Relaxed structures: InGaZnO4

In InGaZnO4, one In atom in 4 was replaced by V or Ta. All runs used one cell of 28 atoms, in which the atoms and the lattice relaxed.

V substituting for In in InGaZnO4 (R3m), 1 in 4, spin-polarized, relaxed in r2SCAN:
{"group": "R3m", "cell": {"a": 6.571, "c": 25.648}, "sites": [["Ga", "3a", 0, 0, 0.432], ["Ga", "9b", 0.1671, 0.3342, 0.7651], ["In", "9b", 0.1671, 0.3342, 0.5484], ["O", "3a", 0, 0, 0.0948], ["O", "3a", 0, 0, 0.3562], ["O", "3a", 0, 0, 0.5081], ["O", "3a", 0, 0, 0.923], ["O", "9b", 0.0037, 0.5018, 0.3545], ["O", "9b", 0.0178, 0.5089, 0.9216], ["O", "9b", 0.1674, 0.3348, 0.4327], ["O", "9b", 0.175, 0.35, 0.8414], ["V", "3a", 0, 0, 0.2152], ["Zn", "3a", 0, 0, 0.0001], ["Zn", "9b", 0.0024, 0.5012, 0.998]]}

V substituting for In in InGaZnO4 (R3m), 1 in 4, spin-polarized, relaxed in PBEsol:
{"group": "R3m", "cell": {"a": 6.574, "c": 25.647}, "sites": [["Ga", "3a", 0, 0, 0.4322], ["Ga", "9b", 0.1675, 0.335, 0.765], ["In", "9b", 0.1672, 0.3345, 0.5482], ["O", "3a", 0, 0, 0.0927], ["O", "3a", 0, 0, 0.3565], ["O", "3a", 0, 0, 0.5086], ["O", "3a", 0, 0, 0.9229], ["O", "9b", 0.0053, 0.5027, 0.354], ["O", "9b", 0.0232, 0.5116, 0.9215], ["O", "9b", 0.1678, 0.3355, 0.4337], ["O", "9b", 0.1791, 0.3583, 0.8417], ["V", "3a", 0, 0, 0.2157], ["Zn", "3a", 0, 0, 0.0003], ["Zn", "9b", 0.0032, 0.5016, 0.9978]]}

V substituting for In in InGaZnO4 (R3m), 1 in 4, spin-polarized, relaxed in r2SCAN+rVV10:
{"group": "R3m", "cell": {"a": 6.555, "c": 25.579}, "sites": [["Ga", "3a", 0, 0, 0.432], ["Ga", "9b", 0.1671, 0.3342, 0.7651], ["In", "9b", 0.1671, 0.3342, 0.5484], ["O", "3a", 0, 0, 0.0947], ["O", "3a", 0, 0, 0.3561], ["O", "3a", 0, 0, 0.5081], ["O", "3a", 0, 0, 0.9231], ["O", "9b", 0.0038, 0.5019, 0.3544], ["O", "9b", 0.0179, 0.509, 0.9216], ["O", "9b", 0.1674, 0.3348, 0.4327], ["O", "9b", 0.1751, 0.3502, 0.8414], ["V", "3a", 0, 0, 0.2152], ["Zn", "3a", 0, 0, 0.0001], ["Zn", "9b", 0.0025, 0.5012, 0.998]]}

Ta substituting for In in InGaZnO4 (R3m), 1 in 4, relaxed in r2SCAN:
{"group": "R3m", "cell": {"a": 6.66, "c": 25.867}, "sites": [["Ga", "3a", 0, 0, 0.433], ["Ga", "9b", 0.1675, 0.3349, 0.763], ["In", "9b", 0.1676, 0.3352, 0.548], ["O", "3a", 0, 0, 0.0917], ["O", "3a", 0, 0, 0.3576], ["O", "3a", 0, 0, 0.5094], ["O", "3a", 0, 0, 0.9216], ["O", "9b", 0.0054, 0.5027, 0.3532], ["O", "9b", 0.0313, 0.5156, 0.9227], ["O", "9b", 0.169, 0.338, 0.4341], ["O", "9b", 0.1833, 0.3666, 0.841], ["Ta", "3a", 0, 0, 0.2162], ["Zn", "3a", 0, 0, 0.9995], ["Zn", "9b", 0.004, 0.502, 0.9999]]}

Ta substituting for In in InGaZnO4 (R3m), 1 in 4, relaxed in PBEsol:
{"group": "R3m", "cell": {"a": 6.666, "c": 25.871}, "sites": [["Ga", "3a", 0, 0, 0.4329], ["Ga", "9b", 0.1675, 0.3349, 0.7629], ["In", "9b", 0.1678, 0.3357, 0.5478], ["O", "3a", 0, 0, 0.0909], ["O", "3a", 0, 0, 0.3574], ["O", "3a", 0, 0, 0.5098], ["O", "3a", 0, 0, 0.9217], ["O", "9b", 0.0059, 0.5029, 0.3529], ["O", "9b", 0.0331, 0.5166, 0.9229], ["O", "9b", 0.1689, 0.3378, 0.4344], ["O", "9b", 0.1845, 0.3691, 0.8409], ["Ta", "3a", 0, 0, 0.2167], ["Zn", "3a", 0, 0, 0.9996], ["Zn", "9b", 0.0039, 0.5019, 0.9999]]}

Ta substituting for In in InGaZnO4 (R3m), 1 in 4, relaxed in r2SCAN+rVV10:
{"group": "R3m", "cell": {"a": 6.643, "c": 25.784}, "sites": [["Ga", "3a", 0, 0, 0.567], ["Ga", "9b", 0.0016, 0.5008, 0.5704], ["In", "9b", 0.0018, 0.5009, 0.7853], ["O", "3a", 0, 0, 0.0784], ["O", "3a", 0, 0, 0.4906], ["O", "3a", 0, 0, 0.6425], ["O", "3a", 0, 0, 0.9082], ["O", "9b", 0.0045, 0.5023, 0.8991], ["O", "9b", 0.0326, 0.5163, 0.4923], ["O", "9b", 0.1693, 0.3387, 0.9802], ["O", "9b", 0.1818, 0.3636, 0.4107], ["Ta", "3a", 0, 0, 0.7838], ["Zn", "3a", 0, 0, 0.0006], ["Zn", "9b", 0.1686, 0.3373, 0.3335]]}
